Relaxed structures: Y2Ge2Bi

One point defect at a time was put into Y2Ge2Bi: Ge vacancy; Y vacancy; Y-on-Bi antisite. The perfect cell has 30 atoms. Its lattice was held, and the atoms relaxed.

Y2Ge2Bi (P4/mbm), relaxed in r2SCAN:
{"group": "P4/mbm", "cell": {"a": 7.656, "c": 4.142}, "sites": [["Bi", "2b", 0, 0, 0.5], ["Ge", "4h", 0.1161, 0.3839, 0.5], ["Y", "4g", 0.1788, 0.6788, 0]]}

Y2Ge2Bi (P4/mbm), relaxed in PBEsol:
{"group": "P4/mbm", "cell": {"a": 7.572, "c": 4.099}, "sites": [["Bi", "2b", 0, 0, 0.5], ["Ge", "4h", 0.1176, 0.3824, 0.5], ["Y", "4g", 0.1781, 0.6781, 0]]}

Y2Ge2Bi (P4/mbm), relaxed in r2SCAN+rVV10+SOC:
{"group": "P4/mbm", "cell": {"a": 7.665, "c": 4.085}, "sites": [["Bi", "2b", 0, 0, 0.5], ["Ge", "4h", 0.1151, 0.3849, 0.5], ["Y", "4g", 0.1802, 0.6802, 0]]}

A neutral Ge vacancy in Y2Ge2Bi (P4/mbm), 30-atom cell, relaxed in r2SCAN:
{"group": "Amm2", "cell": {"a": 12.425, "b": 10.827, "c": 10.827}, "sites": [["Bi", "4d", 0, 0.2225, 0.7638], ["Bi", "8f", 0.3336, 0.249, 0.2475], ["Ge", "2a", 0, 0, 0.0938], ["Ge", "4c", 0.3258, 0, 0.8838], ["Ge", "4c", 0.3327, 0, 0.1176], ["Ge", "4d", 0, 0.1168, 0.5029], ["Ge", "8f", 0.332, 0.1165, 0.4977], ["Y", "2b", 0.5, 0, 0.3194], ["Y", "2b", 0.5, 0, 0.6777], ["Y", "4c", 0.1568, 0, 0.3175], ["Y", "4c", 0.1679, 0, 0.6745], ["Y", "4e", 0.5, 0.1771, 0.9982], ["Y", "8f", 0.1629, 0.1788, 0.0074]]}

A neutral Ge vacancy in Y2Ge2Bi (P4/mbm), 30-atom cell, relaxed in PBEsol:
{"group": "Amm2", "cell": {"a": 12.297, "b": 10.708, "c": 10.708}, "sites": [["Bi", "4d", 0, 0.229, 0.7609], ["Bi", "8f", 0.3332, 0.2492, 0.2486], ["Ge", "2a", 0, 0, 0.0929], ["Ge", "4c", 0.3268, 0, 0.8824], ["Ge", "4c", 0.3327, 0, 0.1192], ["Ge", "4d", 0, 0.1181, 0.5018], ["Ge", "8f", 0.3319, 0.1177, 0.4987], ["Y", "2b", 0.5, 0, 0.3211], ["Y", "2b", 0.5, 0, 0.6779], ["Y", "4c", 0.158, 0, 0.318], ["Y", "4c", 0.1668, 0, 0.6747], ["Y", "4e", 0.5, 0.1769, 0.9992], ["Y", "8f", 0.1641, 0.179, 0.006]]}

A neutral Ge vacancy in Y2Ge2Bi (P4/mbm), 30-atom cell, relaxed in r2SCAN+rVV10+SOC:
{"group": "Amm2", "cell": {"a": 12.254, "b": 10.84, "c": 10.84}, "sites": [["Bi", "4d", 0, 0.2192, 0.766], ["Bi", "8f", 0.334, 0.2493, 0.2464], ["Ge", "2a", 0, 0, 0.0955], ["Ge", "4c", 0.3257, 0, 0.8854], ["Ge", "4c", 0.3332, 0, 0.1166], ["Ge", "4d", 0, 0.1154, 0.503], ["Ge", "8f", 0.3322, 0.1154, 0.4969], ["Y", "2b", 0.5, 0, 0.3177], ["Y", "2b", 0.5, 0, 0.6785], ["Y", "4c", 0.1575, 0, 0.3167], ["Y", "4c", 0.1685, 0, 0.6756], ["Y", "4e", 0.5, 0.1786, 0.9972], ["Y", "8f", 0.1631, 0.1797, 0.008]]}

A neutral Y vacancy in Y2Ge2Bi (P4/mbm), 30-atom cell, relaxed in r2SCAN:
{"group": "Amm2", "cell": {"a": 12.425, "b": 10.827, "c": 10.827}, "sites": [["Bi", "4e", 0.5, 0.2498, 0.2501], ["Bi", "8f", 0.1671, 0.2487, 0.7498], ["Ge", "2b", 0.5, 0, 0.1156], ["Ge", "2b", 0.5, 0, 0.8832], ["Ge", "4c", 0.1625, 0, 0.8867], ["Ge", "4c", 0.169, 0, 0.12], ["Ge", "4e", 0.5, 0.1164, 0.5013], ["Ge", "8f", 0.1651, 0.1163, 0.4964], ["Y", "2a", 0, 0, 0.3239], ["Y", "4c", 0.3333, 0, 0.679], ["Y", "4c", 0.3344, 0, 0.3211], ["Y", "4d", 0, 0.177, 0.0002], ["Y", "8f", 0.333, 0.1791, 0.9995]]}

A neutral Y vacancy in Y2Ge2Bi (P4/mbm), 30-atom cell, relaxed in PBEsol:
{"group": "Amm2", "cell": {"a": 12.297, "b": 10.708, "c": 10.708}, "sites": [["Bi", "4e", 0.5, 0.25, 0.7495], ["Bi", "8f", 0.1669, 0.2492, 0.7504], ["Ge", "2b", 0.5, 0, 0.1175], ["Ge", "2b", 0.5, 0, 0.8823], ["Ge", "4c", 0.1613, 0, 0.8827], ["Ge", "4c", 0.1688, 0, 0.1195], ["Ge", "4e", 0.5, 0.118, 0.5004], ["Ge", "8f", 0.164, 0.1174, 0.4984], ["Y", "2a", 0, 0, 0.3233], ["Y", "4c", 0.3334, 0, 0.3219], ["Y", "4c", 0.3335, 0, 0.6783], ["Y", "4d", 0, 0.1763, 0.0008], ["Y", "8f", 0.3324, 0.1786, 0.9994]]}

A neutral Y vacancy in Y2Ge2Bi (P4/mbm), 30-atom cell, relaxed in r2SCAN+rVV10+SOC:
{"group": "Amm2", "cell": {"a": 12.254, "b": 10.84, "c": 10.84}, "sites": [["Bi", "4e", 0.5, 0.2497, 0.25], ["Bi", "8f", 0.1665, 0.2485, 0.7496], ["Ge", "2b", 0.5, 0, 0.1147], ["Ge", "2b", 0.5, 0, 0.8844], ["Ge", "4c", 0.1625, 0, 0.8872], ["Ge", "4c", 0.1692, 0, 0.1186], ["Ge", "4e", 0.5, 0.1151, 0.5015], ["Ge", "8f", 0.1646, 0.1155, 0.4969], ["Y", "2a", 0, 0, 0.3228], ["Y", "4c", 0.3332, 0, 0.6801], ["Y", "4c", 0.3348, 0, 0.3204], ["Y", "4d", 0, 0.1775, 0.0002], ["Y", "8f", 0.3332, 0.1803, 0.9996]]}

A neutral Y-on-Bi antisite in Y2Ge2Bi (P4/mbm), 30-atom cell, relaxed in r2SCAN:
{"group": "P4/m", "cell": {"a": 7.656, "c": 12.425}, "sites": [["Bi", "1c", 0.5, 0.5, 0], ["Bi", "2g", 0, 0, 0.2979], ["Bi", "2h", 0.5, 0.5, 0.3416], ["Ge", "4j", 0.0953, 0.3612, 0], ["Ge", "8l", 0.1175, 0.3863, 0.333], ["Y", "1a", 0, 0, 0], ["Y", "4k", 0.1739, 0.6852, 0.5], ["Y", "8l", 0.1877, 0.6654, 0.1665]]}

A neutral Y-on-Bi antisite in Y2Ge2Bi (P4/mbm), 30-atom cell, relaxed in PBEsol:
{"group": "P4/m", "cell": {"a": 7.572, "c": 12.297}, "sites": [["Bi", "1c", 0.5, 0.5, 0], ["Bi", "2g", 0, 0, 0.3048], ["Bi", "2h", 0.5, 0.5, 0.3424], ["Ge", "4j", 0.0985, 0.3615, 0], ["Ge", "8l", 0.1189, 0.3839, 0.3323], ["Y", "1a", 0, 0, 0], ["Y", "4k", 0.1727, 0.6841, 0.5], ["Y", "8l", 0.1871, 0.6649, 0.1657]]}

A neutral Y-on-Bi antisite in Y2Ge2Bi (P4/mbm), 30-atom cell, relaxed in r2SCAN+rVV10+SOC:
{"group": "P4/m", "cell": {"a": 7.665, "c": 12.254}, "sites": [["Bi", "1c", 0.5, 0.5, 0], ["Bi", "2g", 0, 0, 0.2902], ["Bi", "2h", 0.5, 0.5, 0.3433], ["Ge", "4j", 0.0944, 0.362, 0], ["Ge", "8l", 0.1171, 0.3881, 0.3333], ["Y", "1a", 0, 0, 0], ["Y", "4k", 0.174, 0.6884, 0.5], ["Y", "8l", 0.1897, 0.6654, 0.1662]]}
